Relaxed structures: Li2VF6

In Li2VF6, every Li atom was replaced by Na or Ag. Each began in the structure of Li2VF6, and the atoms and the lattice relaxed within its symmetry.

Li2VF6 (P-3m1), spin-polarized, unstable to distortion according to a learned potential, relaxed in PBE+D3(BJ) (VASP):
{"group": "P-3m1", "cell": {"a": 5.7, "c": 4.794}, "sites": [["F", "6i", 0.1543, 0.3087, 0.7771], ["Li", "2d", "1/3", "2/3", 0.7149], ["V", "1a", 0, 0, 0]]}
